Relaxed structures: Nb5CN4

In Nb5CN4, every Nb atom was replaced by Ti, V, Hf or Ta. Each began in the structure of Nb5CN4, and the atoms and the lattice relaxed within its symmetry.

Nb5CN4 (R-3m), unstable to distortion according to a learned potential, relaxed in LDA (VASP):
{"group": "R-3m", "cell": {"a": 3.09, "c": 37.95}, "sites": [["C", "3a", 0, 0, 0], ["N", "6c", 0, 0, 0.1992], ["N", "6c", 0, 0, 0.4009], ["Nb", "3b", 0, 0, 0.5], ["Nb", "6c", 0, 0, 0.101], ["Nb", "6c", 0, 0, 0.3009]]}

Ti5CN4 (R-3m), relaxed in r2SCAN (VASP):
{"group": "R-3m", "cell": {"a": 3.01, "c": 36.913}, "sites": [["C", "3a", 0, 0, 0], ["N", "6c", 0, 0, 0.1998], ["N", "6c", 0, 0, 0.4011], ["Ti", "3b", 0, 0, 0.5], ["Ti", "6c", 0, 0, 0.1005], ["Ti", "6c", 0, 0, 0.3002]]}

V5CN4 (R-3m), unstable to distortion according to a learned potential, relaxed in LDA (VASP):
{"group": "R-3m", "cell": {"a": 2.864, "c": 35.252}, "sites": [["C", "3a", 0, 0, 0], ["N", "6c", 0, 0, 0.1997], ["N", "6c", 0, 0, 0.4006], ["V", "3b", 0, 0, 0.5], ["V", "6c", 0, 0, 0.1005], ["V", "6c", 0, 0, 0.3009]]}

Ta5CN4 (R-3m), unstable to distortion according to a learned potential, relaxed in LDA (VASP):
{"group": "R-3m", "cell": {"a": 3.097, "c": 37.817}, "sites": [["C", "3a", 0, 0, 0], ["N", "6c", 0, 0, 0.1991], ["N", "6c", 0, 0, 0.4011], ["Ta", "3b", 0, 0, 0.5], ["Ta", "6c", 0, 0, 0.1013], ["Ta", "6c", 0, 0, 0.3013]]}
